LuAgOS (I-4m2)

This crystal was derived from ErAgOS (I-4m2; itself made from LiErO2 by substitution) by replacing Er by Lu.

Method
The DFT code relaxed the cell in PBE, with the DFT code's soft PAW datasets, plane waves to 420 eV, Gaussian smearing of 0.1 eV. That geometry also served for the hybrid HSE06 and r2SCAN. A copy was also relaxed with the machine-learned potential SevenNet-0.

Computing times, on virtual CPUs of a shared Intel Xeon (Granite Rapids) server
Method | k-points | One run
PBE | 8×8×8 | 87 s on 2 CPUs
r2SCAN | 8×8×8 | 2.9 min on 1 CPU
HSE06 | 4×4×4 | 83 s on 4 CPUs
SevenNet-0 | n/a | under 1 s on 1 CPU
One run is the wall time to compute the 8-atom cell from scratch, at fixed geometry with those k-points, plus any analysis of its bands, orbitals and charges, which differs between methods.

A machine-learned potential finds that this structure, once disturbed, distorts and gains at least 188 meV per atom. The formation energy's elemental references include the S8 molecule.

Structure
The crystal is tetragonal, I-4m2 (No. 119), with a = 5.144 Å, c = 10.695 Å. Its sites are O 4f (0, 1/2, 0.0410); S 4e (0, 0, 0.2562); Ag 2a (0, 0, 0), 2d (1/2, 0, 1/4); Lu 2b (0, 0, 1/2), 2c (0, 1/2, 1/4).

Properties
Property | PBE | HSE06 | SevenNet-0 | r2SCAN
Band gap (eV) | 0.00 | 0.68 | n/a | 0.15
Formation energy (eV/atom) | −1.464 | n/a | −1.526 | n/a
Volume per atom (Å³) | 17.69 | n/a | 17.38 | n/a

It has no band gap in PBE.

Stability
At 0 K, SevenNet-0 finds it unstable, with imaginary vibration at the zone centre (down to 223i cm⁻¹).